Trigonal PbHg4SeTe4 from first principles

PbHg4SeTe4 was built from PbCd4SeTe4 (R3m; itself made from CdTe by substitution) by replacing Cd by Hg.

The geometry is from PBEsol (VASP, 500 eV cutoff) under symmetry constraints. Single-point runs followed with the hybrid HSE06 (VASP). Values from the machine-learned potential MACE-MPA-0 follow a separate relaxation.

Computing times, on virtual CPUs of a shared Intel Xeon server
Method | k-points | One run
PBEsol (VASP) | 8×8×8 | 2.3 min on 8 CPUs
r2SCAN (VASP) | 8×8×8 | 77 min on 4 CPUs
HSE06 (VASP) | 4×4×4 | 14 min on 16 CPUs
MACE-MPA-0 | n/a | under 1 s on 1 CPU
One run is the wall time to compute the 10-atom cell from scratch, at fixed geometry with those k-points, plus any analysis of its bands, orbitals and charges, which differs between methods.

A machine-learned potential finds that this structure, once disturbed, distorts and gains at least 33 meV per atom. Spin-orbit coupling is left out of the properties listed below, though the crystal holds Hg, Pb and Te.

data_PbHg4SeTe4
_symmetry_space_group_name_H-M 'R3m'
_symmetry_Int_Tables_number 160
_cell_length_a 4.56
_cell_length_b 4.56
_cell_length_c 59.024
_cell_angle_alpha 90
_cell_angle_beta 90
_cell_angle_gamma 120
loop_
_atom_site_label
_atom_site_fract_x
_atom_site_fract_y
_atom_site_fract_z
Se1 0 0 0.854
Hg1 0 0 0.9943
Hg2 0 0 0.8085
Hg3 0 0 0.1991
Hg4 0 0 0.5971
Te1 0 0 0.0429
Te2 0 0 0.4585
Te3 0 0 0.2477
Te4 0 0 0.6453
Pb1 0 0 0.4024

Band gap (eV): PBEsol gives 0.00, HSE06 gives 0.21
Formation energy (eV/atom): PBEsol gives −0.126, MACE-MPA-0 gives −0.191
Volume per atom (Å³): PBEsol gives 35.42, MACE-MPA-0 gives 37.94

It has no band gap in PBEsol.

At 0 K, MACE-MPA-0 finds a vibration that is very soft or unstable.